Relaxed structures: Ti2Pd2InSb

One point defect at a time was put into Ti2Pd2InSb: Ti vacancy; Ti interstitial. The perfect cell has 24 atoms. Its lattice was held, and the atoms relaxed.

A neutral Ti vacancy in Ti2Pd2InSb (Fdd2), 24-atom cell, spin-polarized, relaxed in r2SCAN:
23
Lattice="-3.0829 3.0829 6.1908 3.0829 -3.0829 6.1908 6.1657 6.1657 0" pbc="T T T"
Ti 0.006 0.004 3.073
Ti 3.073 3.071 3.122
In 6.166 3.083 3.146
Sb 3.083 6.166 3.102
In 0 3.083 3.235
Pd 1.645 1.403 4.573
Pd 4.622 4.645 4.664
Sb 0.019 0.036 6.192
In -3.028 3.101 6.18
In 3.028 3.065 6.18
Ti 6.166 3.083 6.172
Sb -0.019 6.13 6.192
Ti 3.083 6.166 6.209
Ti 3.083 0 6.264
Pd 4.632 1.541 7.763
Pd 7.7 4.625 7.763
Pd 1.583 4.693 7.752
Pd 4.583 7.638 7.752
Sb 0 3.083 9.105
Ti 0.01 0.012 9.313
Ti 3.076 3.079 9.264
Pd 1.438 1.68 10.763
Pd 4.627 4.603 10.855

A neutral Ti vacancy in Ti2Pd2InSb (Fdd2), 24-atom cell, spin-polarized, relaxed in PBEsol (doubtful):
23
Lattice="-3.0625 3.0625 6.1471 3.0625 -3.0625 6.1471 6.1249 6.1249 0" pbc="T T T"
Ti 3.073 3.06 3.09
Sb 3.062 6.125 3.094
Ti 6.13 6.104 3.052
In 0 3.062 3.219
In 6.125 3.062 3.152
Pd 1.65 1.379 4.517
Pd 4.587 4.623 4.655
Sb 0.036 0.051 6.145
In 2.987 3.031 6.13
In -2.987 3.094 6.13
Ti 6.125 3.062 6.148
Sb -0.036 6.074 6.145
Ti 3.062 0 6.216
Ti 3.062 6.125 6.178
Pd 4.604 1.531 7.715
Pd 7.646 4.594 7.715
Pd 1.578 4.678 7.696
Pd 4.547 7.572 7.696
Sb 0 3.062 8.987
Ti 3.058 3.083 9.199
Ti 6.115 6.127 9.237
Pd 1.412 1.683 10.664
Pd 4.6 4.564 10.802

A neutral Ti interstitial in Ti2Pd2InSb (Fdd2), 24-atom cell, spin-polarized, relaxed in r2SCAN:
25
Lattice="-3.0829 3.0829 6.1908 3.0829 -3.0829 6.1908 6.1657 6.1657 0" pbc="T T T"
Sb 3.104 3.109 0.013
In 6.148 6.15 0.015
Ti 0.019 0.016 3.011
Ti 3.066 3.067 3.117
In 6.082 3.171 3.139
Sb 3.162 6.093 3.152
Pd 1.56 1.498 4.566
Pd 4.637 4.661 4.738
Sb 0.081 0.067 6.139
In 3.014 3.003 6.132
Ti 6.217 3.034 6.118
Ti -0.019 3.098 6.139
Ti 3.017 6.23 6.215
Ti 3.107 -0.025 6.264
Pd -1.499 1.517 7.731
Pd 4.66 1.564 7.746
Pd 1.528 4.62 7.732
Ti 4.602 4.628 7.737
Pd 7.652 4.627 7.746
In 3.075 0.008 9.284
Ti 3.027 3.031 9.28
Sb 0.02 3.06 9.267
Ti 0.044 0.044 9.392
Pd 4.622 4.602 10.734
Pd 1.546 1.572 10.913

A neutral Ti interstitial in Ti2Pd2InSb (Fdd2), 24-atom cell, spin-polarized, relaxed in PBEsol:
25
Lattice="-3.0625 3.0625 6.1471 3.0625 -3.0625 6.1471 6.1249 6.1249 0" pbc="T T T"
Sb 3.087 3.09 0.013
In 6.106 6.108 0.016
Ti 0.015 0.011 2.993
Ti 3.048 3.05 3.092
In 6.037 3.155 3.121
Sb 3.145 6.051 3.129
Pd 1.551 1.482 4.527
Pd 4.603 4.632 4.722
Sb 0.08 0.069 6.099
In 2.991 2.981 6.087
Ti 6.181 3.01 6.079
Ti -0.016 3.074 6.1
Ti 3.084 -0.021 6.216
Ti 2.993 6.196 6.171
Pd -1.489 1.5 7.68
Pd 4.631 1.561 7.69
Pd 1.525 4.59 7.68
Ti 4.567 4.597 7.684
Pd 7.592 4.597 7.69
In 3.054 0.009 9.215
Sb 0.024 3.037 9.198
Ti 3.007 3.006 9.211
Ti 0.048 0.047 9.317
Pd 4.591 4.569 10.647
Pd 1.538 1.566 10.837
